Relaxed structures: Ba3PbO4

In Ba3PbO4, every Pb atom was replaced by Cd or Sn. Each began in the structure of Ba3PbO4, and the atoms and the lattice relaxed within its symmetry.

Ba3PbO4 (Amm2), unstable to distortion according to a learned potential, relaxed in HSE06 (VASP) (doubtful: two programs disagree under PBEsol):
{"group": "Amm2", "cell": {"a": 5.362, "b": 7.885, "c": 7.767}, "sites": [["Ba", "2a", 0, 0, 0.7442], ["Ba", "4e", 0.5, 0.2488, 0.991], ["O", "2b", 0.5, 0, 0.2299], ["O", "2b", 0.5, 0, 0.7353], ["O", "4d", 0, 0.2046, 0.0387], ["Pb", "2a", 0, 0, 0.2312]]}

Ba3PbO4 (Amm2), unstable to distortion according to a learned potential, relaxed in PBEsol (VASP) (doubtful: two programs disagree under PBEsol):
{"group": "Amm2", "cell": {"a": 5.328, "b": 7.814, "c": 7.692}, "sites": [["Ba", "2b", 0.5, 0, 0.9939], ["Ba", "4d", 0, 0.2492, 0.2401], ["O", "2a", 0, 0, 0.4834], ["O", "2a", 0, 0, 0.9867], ["O", "4e", 0.5, 0.209, 0.2862], ["Pb", "2b", 0.5, 0, 0.4835]]}

Ba3PbO4 (Amm2), unstable to distortion according to a learned potential, relaxed in r2SCAN (VASP) (doubtful: two programs disagree under PBEsol):
{"group": "Amm2", "cell": {"a": 5.371, "b": 7.899, "c": 7.768}, "sites": [["Ba", "2b", 0.5, 0, 0.9937], ["Ba", "4d", 0, 0.249, 0.2394], ["O", "2a", 0, 0, 0.481], ["O", "2a", 0, 0, 0.9848], ["O", "4e", 0.5, 0.2056, 0.2891], ["Pb", "2b", 0.5, 0, 0.4834]]}

Ba3PbO4 (Amm2), unstable to distortion according to a learned potential, relaxed in WC (GPAW):
{"group": "Amm2", "cell": {"a": 5.354, "b": 7.846, "c": 7.727}, "sites": [["Ba", "2a", 0, 0, 0.743], ["Ba", "4e", 0.5, 0.2493, 0.9893], ["O", "2b", 0.5, 0, 0.2342], ["O", "2b", 0.5, 0, 0.7359], ["O", "4d", 0, 0.2072, 0.0378], ["Pb", "2a", 0, 0, 0.2327]]}

Ba3PbO4 (Amm2), unstable to distortion according to a learned potential, relaxed in SCAN (VASP):
{"group": "Amm2", "cell": {"a": 5.36, "b": 7.877, "c": 7.759}, "sites": [["Ba", "2a", 0, 0, 0.7435], ["Ba", "4e", 0.5, 0.249, 0.9899], ["O", "2b", 0.5, 0, 0.2327], ["O", "2b", 0.5, 0, 0.735], ["O", "4d", 0, 0.2072, 0.0379], ["Pb", "2a", 0, 0, 0.2333]]}

Ba3CdO4 (Amm2), unstable to distortion according to a learned potential, relaxed in PBEsol (VASP):
{"group": "Amm2", "cell": {"a": 5.207, "b": 7.788, "c": 7.717}, "sites": [["Ba", "2a", 0, 0, 0.7467], ["Ba", "4e", 0.5, 0.2467, 0.4869], ["Cd", "2a", 0, 0, 0.2009], ["O", "2b", 0.5, 0, 0.2484], ["O", "2b", 0.5, 0, 0.7441], ["O", "4d", 0, 0.2289, 0.043]]}

Ba3CdO4 (Amm2), unstable to distortion according to a learned potential, relaxed in r2SCAN (VASP):
{"group": "Amm2", "cell": {"a": 5.255, "b": 7.857, "c": 7.787}, "sites": [["Ba", "2a", 0, 0, 0.7469], ["Ba", "4e", 0.5, 0.2468, 0.4878], ["Cd", "2a", 0, 0, 0.2011], ["O", "2b", 0.5, 0, 0.2484], ["O", "2b", 0.5, 0, 0.7425], ["O", "4d", 0, 0.2271, 0.0428]]}

Ba3CdO4 (Amm2), unstable to distortion according to a learned potential, relaxed in WC (GPAW):
{"group": "Amm2", "cell": {"a": 5.242, "b": 7.824, "c": 7.751}, "sites": [["Ba", "2b", 0.5, 0, 0.9977], ["Ba", "4d", 0, 0.2465, 0.7373], ["Cd", "2b", 0.5, 0, 0.4487], ["O", "2a", 0, 0, 0.4971], ["O", "2a", 0, 0, 0.9918], ["O", "4e", 0.5, 0.2271, 0.295]]}

Ba3SnO4 (Amm2), unstable to distortion according to a learned potential, relaxed in PBEsol (VASP) (doubtful: two programs disagree under PBEsol):
{"group": "Amm2", "cell": {"a": 5.203, "b": 7.881, "c": 7.664}, "sites": [["Ba", "2b", 0.5, 0, 0.9897], ["Ba", "4d", 0, 0.2491, 0.733], ["O", "2a", 0, 0, 0.4695], ["O", "2a", 0, 0, 0.9796], ["O", "4e", 0.5, 0.1967, 0.306], ["Sn", "2b", 0.5, 0, 0.4833]]}

Ba3SnO4 (Amm2), unstable to distortion according to a learned potential, relaxed in r2SCAN (VASP) (doubtful: two programs disagree under PBEsol):
{"group": "Amm2", "cell": {"a": 5.243, "b": 7.96, "c": 7.75}, "sites": [["Ba", "2a", 0, 0, 0.7402], ["Ba", "4e", 0.5, 0.2489, 0.4827], ["O", "2b", 0.5, 0, 0.2175], ["O", "2b", 0.5, 0, 0.7285], ["O", "4d", 0, 0.1938, 0.0582], ["Sn", "2a", 0, 0, 0.2321]]}

Ba3SnO4 (Amm2), unstable to distortion according to a learned potential, relaxed in WC (GPAW):
{"group": "Amm2", "cell": {"a": 5.245, "b": 7.898, "c": 7.697}, "sites": [["Ba", "2a", 0, 0, 0.7394], ["Ba", "4e", 0.5, 0.249, 0.4829], ["O", "2b", 0.5, 0, 0.2218], ["O", "2b", 0.5, 0, 0.7297], ["O", "4d", 0, 0.1952, 0.0558], ["Sn", "2a", 0, 0, 0.2319]]}

Ba3SnO4 (Amm2), unstable to distortion according to a learned potential, relaxed in SCAN (VASP):
{"group": "Amm2", "cell": {"a": 5.238, "b": 7.937, "c": 7.74}, "sites": [["Ba", "2b", 0.5, 0, 0.9906], ["Ba", "4d", 0, 0.2488, 0.7332], ["O", "2a", 0, 0, 0.4682], ["O", "2a", 0, 0, 0.9786], ["O", "4e", 0.5, 0.1938, 0.3071], ["Sn", "2b", 0.5, 0, 0.4819]]}

Ba3CdO4 (Amm2), held on the lattice of Ba3PbO4, relaxed in HSE06 (VASP):
{"group": "Amm2", "cell": {"a": 5.362, "b": 7.885, "c": 7.768}, "sites": [["Ba", "2a", 0, 0, 0.7434], ["Ba", "4e", 0.5, 0.2479, 0.4914], ["Cd", "2a", 0, 0, 0.194], ["O", "2b", 0.5, 0, 0.2514], ["O", "2b", 0.5, 0, 0.7477], ["O", "4d", 0, 0.2275, 0.0404]]}

Ba3CdO4 (Amm2), held on the lattice of Ba3PbO4, relaxed in PBEsol (VASP):
{"group": "Amm2", "cell": {"a": 5.328, "b": 7.814, "c": 7.693}, "sites": [["Ba", "2a", 0, 0, 0.7445], ["Ba", "4e", 0.5, 0.2479, 0.4902], ["Cd", "2a", 0, 0, 0.1981], ["O", "2b", 0.5, 0, 0.2497], ["O", "2b", 0.5, 0, 0.7467], ["O", "4d", 0, 0.2283, 0.0402]]}

Ba3CdO4 (Amm2), held on the lattice of Ba3PbO4, relaxed in r2SCAN (VASP):
{"group": "Amm2", "cell": {"a": 5.372, "b": 7.899, "c": 7.767}, "sites": [["Ba", "2a", 0, 0, 0.7444], ["Ba", "4e", 0.5, 0.248, 0.4906], ["Cd", "2a", 0, 0, 0.1979], ["O", "2b", 0.5, 0, 0.2497], ["O", "2b", 0.5, 0, 0.7459], ["O", "4d", 0, 0.2265, 0.0405]]}

Ba3CdO4 (Amm2), held on the lattice of Ba3PbO4, relaxed in WC (GPAW):
{"group": "Amm2", "cell": {"a": 5.354, "b": 7.845, "c": 7.728}, "sites": [["Ba", "2b", 0.5, 0, 0.995], ["Ba", "4d", 0, 0.2478, 0.7404], ["Cd", "2b", 0.5, 0, 0.4457], ["O", "2a", 0, 0, 0.4987], ["O", "2a", 0, 0, 0.996], ["O", "4e", 0.5, 0.2266, 0.2919]]}
